Computed properties of In2Ga6AsPSb6 (Imm2)

This crystal was built from InGa3PSb3 (Amm2; itself made from GaSb by substitution) by replacing 50% of the P by As in an ordered pattern.

VASP relaxed the cell in HSE06, with PBE PAW potentials (P, Ga_d, As, In_d, Sb_GW), a 450 eV cutoff, Gaussian smearing of 0.02 eV, 25% exact exchange screened at 0.2 1/Å, and energies, forces and stresses corrected to twice the k-points along each axis by r2SCAN's change. A copy was also relaxed with r2SCAN (VASP) and the machine-learned potential PET-OMAD-S.

Computing times, on virtual CPUs of a shared Intel Xeon server
Method | k-points | One run
HSE06 (VASP) | 2×2×2 | 9.7 min on 16 CPUs
r2SCAN (VASP) | 4×4×4 | 3.5 min on 8 CPUs
mBJ (VASP) | 4×4×4 | 5.9 min on 4 CPUs
MS0 (VASP) | 4×4×4 | 6.7 min on 4 CPUs
B3PW91 (VASP) | 2×2×2 | 3.8 min on 16 CPUs
PET-OMAD-S | n/a | under 1 s on 1 CPU
One run is the wall time to compute the 16-atom cell from scratch, at fixed geometry with those k-points, plus any analysis of its bands, orbitals and charges, which differs between methods. Semilocal runs correct the energies, forces and stresses of HSE06 (VASP) for a coarse k-mesh, and a single run's time leaves them out.

Spin-orbit coupling is left out of the properties listed below, though the crystal holds Sb. The formation energy's elemental references include orthorhombic P. The HSE06 k-mesh is coarse, which can put its gap about 0.05 eV off.

Property | HSE06 | r2SCAN | PET-OMAD-S
Band gap (eV) | 0.58 | 0.22 | n/a
Formation energy (eV/atom) | −0.269 | −0.260 | −0.141
Volume per atom (Å³) | 28.39 | 28.38 | 28.02
Bulk modulus (GPa) | n/a | n/a | 51

In HSE06 the valence edge is mainly Sb p; the conduction edge is mainly Ga s, In s and Sb s. The hybrid B3PW91 in the program VASP disagrees on the band gap, giving 0.89 eV.

At 0 K, PET-OMAD-S finds no imaginary vibration at the zone centre.

The crystal is orthorhombic, Imm2 (No. 44), with a = 8.607 Å, b = 8.635 Å, c = 12.223 Å. Its sites are As 2a (0, 0, 0.6331); P 2b (1/2, 0, 0.1339); Ga 4d (0, 0.250, 0.9998), 4c (0.265, 0, 0.2437), 4c (0.240, 0, 0.7460); In 4d (0, 0.255, 0.5110); Sb 8e (0.258, 0.250, 0.3705), 2a (0, 0, 0.1251), 2b (0, 1/2, 0.1247).